Relaxed structures: MnB4

Films of MnB4 with (010) faces were cut to different thicknesses. Each has the bulk's composition, and bare surfaces. The in-plane lattice was held at the bulk's, and all atoms relaxed.

The (010) surface of MnB4 (Pnnm), 8.0 Å film, spin-polarized, relaxed in PBEsol:
15
Lattice="2.9176 0 0 0 4.5662 0 0 0 20.2949" pbc="T T F"
B 1.459 1.312 6.482
B 1.459 2.893 6.833
Mn 0 0.03 7.455
B 1.459 1.537 8.189
B 1.459 3.355 8.43
B 0 1.047 9.154
B 0 3.822 9.428
Mn 1.459 2.283 10.147
B 0 0.744 10.867
B 0 3.519 11.141
B 1.459 1.211 11.865
B 1.459 3.03 12.106
Mn 0 4.536 12.84
B 1.459 1.673 13.462
B 1.459 3.254 13.813

The (010) surface of MnB4 (Pnnm), 8.0 Å film, spin-polarized, relaxed in r2SCAN (doubtful):
15
Lattice="2.9366 0 0 0 4.5947 0 0 0 20.2949" pbc="T T F"
B 1.468 1.327 6.484
B 1.468 2.897 6.858
Mn 0 0.054 7.388
B 1.468 1.563 8.194
B 1.468 3.39 8.448
B 0 1.07 9.159
B 0 3.849 9.436
Mn 1.468 2.297 10.147
B 0 0.746 10.859
B 0 3.525 11.136
B 1.468 1.205 11.847
B 1.468 3.031 12.101
Mn 0 4.541 12.907
B 1.468 1.697 13.436
B 1.468 3.267 13.811

The (010) surface of MnB4 (Pnnm), 10.7 Å film, spin-polarized, relaxed in PBEsol:
20
Lattice="2.9176 0 0 0 4.5662 0 0 0 22.9614" pbc="T T F"
B 1.459 1.312 6.471
B 1.459 2.893 6.83
Mn 0 0.039 7.454
B 1.459 1.542 8.183
B 1.459 3.358 8.426
B 0 1.054 9.142
B 0 3.817 9.418
Mn 1.459 2.282 10.159
B 0 0.752 10.843
B 0 3.5 11.112
B 1.459 1.217 11.85
B 1.459 3.035 12.118
Mn 0 4.565 12.803
B 1.459 1.533 13.543
B 1.459 3.337 13.819
B 0 1.075 14.535
B 0 3.825 14.778
Mn 1.459 2.322 15.507
B 0 0.61 16.132
B 0 3.595 16.49

The (010) surface of MnB4 (Pnnm), 10.7 Å film, spin-polarized, relaxed in r2SCAN (doubtful):
20
Lattice="2.9366 0 0 0 4.5947 0 0 0 22.9614" pbc="T T F"
B 1.468 1.317 6.485
B 1.468 2.888 6.857
Mn 0 0.051 7.391
B 1.468 1.562 8.195
B 1.468 3.383 8.443
B 0 1.063 9.153
B 0 3.847 9.427
Mn 1.468 2.294 10.16
B 0 0.761 10.841
B 0 3.51 11.123
B 1.468 1.212 11.838
B 1.468 3.059 12.121
Mn 0 4.591 12.801
B 1.468 1.55 13.534
B 1.468 3.361 13.809
B 0 1.085 14.518
B 0 3.859 14.767
Mn 1.468 2.348 15.571
B 0 0.591 16.104
B 0 3.615 16.477

The (010) surface of MnB4 (Pnnm), 13.3 Å film, spin-polarized, relaxed in PBEsol:
25
Lattice="2.9176 0 0 0 4.5662 0 0 0 25.628" pbc="T T F"
B 1.459 1.31 6.47
B 1.459 2.893 6.83
Mn 0 0.038 7.452
B 1.459 1.542 8.181
B 1.459 3.359 8.427
B 0 1.056 9.138
B 0 3.813 9.417
Mn 1.459 2.278 10.159
B 0 0.749 10.841
B 0 3.499 11.107
B 1.459 1.21 11.836
B 1.459 3.041 12.11
Mn 0 0 12.814
B 1.459 1.526 13.518
B 1.459 3.356 13.792
B 0 1.067 14.521
B 0 3.817 14.787
Mn 1.459 2.288 15.469
B 0 0.753 16.211
B 0 3.511 16.49
B 1.459 1.208 17.201
B 1.459 3.024 17.447
Mn 0 4.528 18.176
B 1.459 1.674 18.798
B 1.459 3.256 19.158

The (010) surface of MnB4 (Pnnm), 13.3 Å film, spin-polarized, relaxed in r2SCAN (doubtful):
25
Lattice="2.9366 0 0 0 4.5947 0 0 0 25.628" pbc="T T F"
B 1.468 1.321 6.479
B 1.468 2.891 6.855
Mn 0 0.059 7.396
B 1.468 1.568 8.19
B 1.468 3.387 8.438
B 0 1.072 9.149
B 0 3.852 9.424
Mn 1.468 2.296 10.161
B 0 0.761 10.839
B 0 3.52 11.117
B 1.468 1.218 11.833
B 1.468 3.061 12.114
Mn 0 0 12.814
B 1.468 1.534 13.514
B 1.468 3.376 13.795
B 0 1.075 14.511
B 0 3.834 14.789
Mn 1.468 2.299 15.467
B 0 0.743 16.204
B 0 3.523 16.479
B 1.468 1.208 17.19
B 1.468 3.026 17.438
Mn 0 4.536 18.232
B 1.468 1.704 18.773
B 1.468 3.273 19.149

The (010) surface of MnB4 (Pnnm), 16.0 Å film, spin-polarized, relaxed in PBEsol:
30
Lattice="2.9176 0 0 0 4.5662 0 0 0 28.2945" pbc="T T F"
B 1.459 1.31 6.471
B 1.459 2.892 6.832
Mn 0 0.04 7.454
B 1.459 1.543 8.182
B 1.459 3.359 8.428
B 0 1.057 9.138
B 0 3.813 9.417
Mn 1.459 2.278 10.16
B 0 0.75 10.84
B 0 3.5 11.108
B 1.459 1.209 11.833
B 1.459 3.046 12.107
Mn 0 0.003 12.814
B 1.459 1.526 13.519
B 1.459 3.355 13.787
B 0 1.072 14.507
B 0 3.81 14.776
Mn 1.459 2.286 15.48
B 0 0.763 16.188
B 0 3.492 16.461
B 1.459 1.216 17.187
B 1.459 3.033 17.454
Mn 0 4.561 18.135
B 1.459 1.53 18.877
B 1.459 3.34 19.157
B 0 1.075 19.866
B 0 3.827 20.113
Mn 1.459 2.323 20.84
B 0 0.609 21.463
B 0 3.594 21.823

The (010) surface of MnB4 (Pnnm), 16.0 Å film, spin-polarized, relaxed in r2SCAN (doubtful):
30
Lattice="2.9366 0 0 0 4.5947 0 0 0 28.2945" pbc="T T F"
B 1.468 1.317 6.479
B 1.468 2.886 6.857
Mn 0 0.057 7.396
B 1.468 1.566 8.19
B 1.468 3.384 8.439
B 0 1.069 9.146
B 0 3.849 9.422
Mn 1.468 2.292 10.163
B 0 0.759 10.836
B 0 3.515 11.115
B 1.468 1.211 11.829
B 1.468 3.059 12.111
Mn 0 4.593 12.815
B 1.468 1.534 13.513
B 1.468 3.369 13.79
B 0 1.071 14.505
B 0 3.831 14.782
Mn 1.468 2.296 15.48
B 0 0.762 16.183
B 0 3.508 16.466
B 1.468 1.218 17.18
B 1.468 3.056 17.458
Mn 0 4.589 18.131
B 1.468 1.551 18.872
B 1.468 3.366 19.148
B 0 1.087 19.856
B 0 3.864 20.105
Mn 1.468 2.354 20.899
B 0 0.589 21.437
B 0 3.614 21.816
